Relaxed structures: MgO

One point defect at a time was put into MgO: O vacancy; Mg vacancy; H interstitial. The perfect cell has 32 atoms. Its lattice was held, and the atoms relaxed.

A neutral H interstitial in MgO (Fm-3m), 32-atom cell, spin-polarized, relaxed in r2SCAN (VASP):
{"group": "I-43m", "cell": {"a": 8.39}, "sites": [["H", "2a", 0, 0, 0], ["Mg", "8c", 0.1275, 0.1275, 0.1275], ["Mg", "24g", 0.1235, 0.3746, 0.3746], ["O", "8c", 0.1324, 0.1324, 0.8676], ["O", "24g", 0.1241, 0.1241, 0.3749]]}

A neutral H interstitial in MgO (Fm-3m), 32-atom cell, spin-polarized, relaxed in PBEsol (Quantum ESPRESSO):
{"group": "I-43m", "cell": {"a": 8.433}, "sites": [["H", "2a", 0, 0, 0], ["Mg", "8c", 0.1278, 0.1278, 0.1278], ["Mg", "24g", 0.1235, 0.3747, 0.3747], ["O", "8c", 0.1325, 0.1325, 0.8675], ["O", "24g", 0.1241, 0.1241, 0.375]]}
